Computed properties of Cs2NbF4 (I4/mmm)

Cs2NbF4 was derived from Cs2VF4 (I4/mmm) by replacing V by Nb.

r2SCAN: meta-GGA DFT (our DFT code), gave the structure
PBEsol: plane-wave DFT (our DFT code), relaxed for itself
PET-OMat-S: machine-learned potential, relaxed for itself
HSE06: hybrid DFT (our DFT code), relaxed for itself

Computing times, on virtual CPUs of a shared AMD EPYC server
Method | k-points | One run
r2SCAN (our DFT code) | 5×5×5 | 41 s on 1 CPU
PBEsol (our DFT code) | 5×5×5 | 28 s on 1 CPU
r2SCAN+D3(BJ) (our DFT code) | 5×5×5 | 34 s on 1 CPU
HSE06 (our DFT code) | 5×5×5 | 70 s on 6 CPUs
HSE12 (our DFT code) | 5×5×5 | 2.9 min on 6 CPUs
PET-OMat-S | n/a | under 1 s on 1 CPU
One run is the wall time to compute the 14-atom cell from scratch, at fixed geometry with those k-points, plus any analysis of its bands, orbitals and charges, which differs between methods.

HSE06 tends to make a metal's bands too wide and its moments too large, so a GGA is often nearer to measurement. The density of states is a broadened average over interpolated bands, and can be 20% or more from the value at the Fermi level itself. A review of the runs doubts the volume per atom and formation energy from HSE06 (our DFT code) and HSE12 (our DFT code), as this method may have relaxed the cell to another structure than the given one.

{"space_group": "I4/mmm (No. 139)", "abc_angstrom": [4.337, 4.337, 14.872], "angles": [90, 90, 90], "sites": [["F", "4c", 0, 0.5, 0], ["F", "4e", 0, 0, 0.1486], ["Nb", "2a", 0, 0, 0], ["Cs", "4e", 0, 0, 0.3524]]}

Property | Method and value
Formation energy (eV/atom) | r2SCAN gives −2.498, PBEsol gives −2.284, HSE06 gives −2.299
Volume per atom (Å³) | r2SCAN gives 19.98, PBEsol gives 19.38, PET-OMat-S gives 21.83, HSE06 gives 20.67
Bulk modulus (GPa) | PBEsol gives 44, PET-OMat-S gives 31
Density of states within 0.4 eV of E_F (states/eV per atom) | r2SCAN gives 0.76, PBEsol gives 0.73
Shear modulus (GPa) | PBEsol gives 9, PET-OMat-S gives 12

It has no band gap in r2SCAN, and the states at the Fermi level are mainly Nb d. The hybrid HSE06 in the program VASP has no result, as it failed a test of convergence. PBEsol+DMFT in the program w2dynamics has no result, as its moments came out too far above those with which the cell was relaxed.

At 0 K, r2SCAN finds no imaginary vibration at the zone centre, though HSE06 finds it unstable, with imaginary vibration at the zone centre (down to 1207i cm⁻¹).